Relaxed structures: MoCo2Al

One point defect at a time was put into MoCo2Al: Al vacancy; Mo vacancy; C interstitial. The perfect cell has 32 atoms. Its lattice was held, and the atoms relaxed.

MoCo2Al (P4/mmm), relaxed in r2SCAN:
{"group": "P4/mmm", "cell": {"a": 2.698, "c": 6.563}, "sites": [["Al", "1d", 0.5, 0.5, 0.5], ["Co", "2g", 0, 0, 0.2708], ["Mo", "1c", 0.5, 0.5, 0]]}

MoCo2Al (P4/mmm), relaxed in r2SCAN+rVV10:
{"group": "P4/mmm", "cell": {"a": 2.692, "c": 6.547}, "sites": [["Al", "1d", 0.5, 0.5, 0.5], ["Co", "2g", 0, 0, 0.2708], ["Mo", "1c", 0.5, 0.5, 0]]}

A neutral Al vacancy in MoCo2Al (P4/mmm), 32-atom cell, relaxed in r2SCAN:
{"group": "I4/mmm", "cell": {"a": 7.631, "c": 13.125}, "sites": [["Al", "2b", 0, 0, 0.5], ["Al", "4c", 0, 0.5, 0], ["Al", "8h", 0.2435, 0.2435, 0], ["Co", "16n", 0, 0.2471, 0.1171], ["Co", "16n", 0, 0.25, 0.386], ["Mo", "4d", 0, 0.5, 0.25], ["Mo", "4e", 0, 0, 0.251], ["Mo", "8f", 0.25, 0.25, 0.25]]}

A neutral Al vacancy in MoCo2Al (P4/mmm), 32-atom cell, relaxed in PBEsol:
{"group": "I4/mmm", "cell": {"a": 7.607, "c": 13.115}, "sites": [["Al", "2b", 0, 0, 0.5], ["Al", "4c", 0, 0.5, 0], ["Al", "8h", 0.2427, 0.2427, 0], ["Co", "16n", 0, 0.2468, 0.1184], ["Co", "16n", 0, 0.2501, 0.3849], ["Mo", "4d", 0, 0.5, 0.25], ["Mo", "4e", 0, 0, 0.2515], ["Mo", "8f", 0.25, 0.25, 0.25]]}

A neutral Al vacancy in MoCo2Al (P4/mmm), 32-atom cell, relaxed in r2SCAN+rVV10:
{"group": "I4/mmm", "cell": {"a": 7.613, "c": 13.094}, "sites": [["Al", "2b", 0, 0, 0.5], ["Al", "4c", 0, 0.5, 0], ["Al", "8h", 0.2435, 0.2435, 0], ["Co", "16n", 0, 0.2469, 0.117], ["Co", "16n", 0, 0.25, 0.386], ["Mo", "4d", 0, 0.5, 0.25], ["Mo", "4e", 0, 0, 0.251], ["Mo", "8f", 0.25, 0.25, 0.25]]}

A neutral Mo vacancy in MoCo2Al (P4/mmm), 32-atom cell, relaxed in r2SCAN:
{"group": "I4/mmm", "cell": {"a": 7.631, "c": 13.125}, "sites": [["Al", "4d", 0, 0.5, 0.25], ["Al", "4e", 0, 0, 0.2505], ["Al", "8f", 0.25, 0.25, 0.25], ["Co", "16n", 0, 0.2491, 0.1334], ["Co", "16n", 0, 0.2493, 0.3673], ["Mo", "2b", 0, 0, 0.5], ["Mo", "4c", 0, 0.5, 0], ["Mo", "8h", 0.242, 0.242, 0]]}

A neutral Mo vacancy in MoCo2Al (P4/mmm), 32-atom cell, relaxed in PBEsol:
{"group": "I4/mmm", "cell": {"a": 7.607, "c": 13.115}, "sites": [["Al", "4d", 0, 0.5, 0.25], ["Al", "4e", 0, 0, 0.2511], ["Al", "8f", 0.25, 0.25, 0.25], ["Co", "16n", 0, 0.2478, 0.1321], ["Co", "16n", 0, 0.2495, 0.3687], ["Mo", "2b", 0, 0, 0.5], ["Mo", "4c", 0, 0.5, 0], ["Mo", "8h", 0.2423, 0.2423, 0]]}

A neutral Mo vacancy in MoCo2Al (P4/mmm), 32-atom cell, relaxed in r2SCAN+rVV10:
{"group": "I4/mmm", "cell": {"a": 7.613, "c": 13.094}, "sites": [["Al", "4d", 0, 0.5, 0.25], ["Al", "4e", 0, 0, 0.2505], ["Al", "8f", 0.25, 0.25, 0.25], ["Co", "16n", 0, 0.2488, 0.1334], ["Co", "16n", 0, 0.2493, 0.3673], ["Mo", "2b", 0, 0, 0.5], ["Mo", "4c", 0, 0.5, 0], ["Mo", "8h", 0.242, 0.242, 0]]}

A neutral C interstitial in MoCo2Al (P4/mmm), 32-atom cell, relaxed in r2SCAN:
{"group": "I4/mmm", "cell": {"a": 7.631, "c": 13.125}, "sites": [["Al", "16n", 0, 0.2505, 0.2503], ["C", "2a", 0, 0, 0], ["Co", "4e", 0, 0, 0.1418], ["Co", "4e", 0, 0, 0.3617], ["Co", "8g", 0, 0.5, 0.137], ["Co", "16m", 0.2493, 0.2493, 0.3643], ["Mo", "8i", 0, 0.2692, 0], ["Mo", "8j", 0, 0.2416, 0.5]]}

A neutral C interstitial in MoCo2Al (P4/mmm), 32-atom cell, relaxed in PBEsol:
{"group": "I4/mmm", "cell": {"a": 7.607, "c": 13.115}, "sites": [["Al", "16n", 0, 0.2508, 0.2504], ["C", "2a", 0, 0, 0], ["Co", "4e", 0, 0, 0.1413], ["Co", "4e", 0, 0, 0.3625], ["Co", "8g", 0, 0.5, 0.1356], ["Co", "16m", 0.2493, 0.2493, 0.3657], ["Mo", "8i", 0, 0.2684, 0], ["Mo", "8j", 0, 0.2408, 0.5]]}

A neutral C interstitial in MoCo2Al (P4/mmm), 32-atom cell, relaxed in r2SCAN+rVV10:
{"group": "I4/mmm", "cell": {"a": 7.613, "c": 13.094}, "sites": [["Al", "16n", 0, 0.2505, 0.2504], ["C", "2a", 0, 0, 0], ["Co", "4e", 0, 0, 0.1419], ["Co", "4e", 0, 0, 0.3616], ["Co", "8g", 0, 0.5, 0.137], ["Co", "16m", 0.2493, 0.2493, 0.3643], ["Mo", "8i", 0, 0.2692, 0], ["Mo", "8j", 0, 0.2414, 0.5]]}
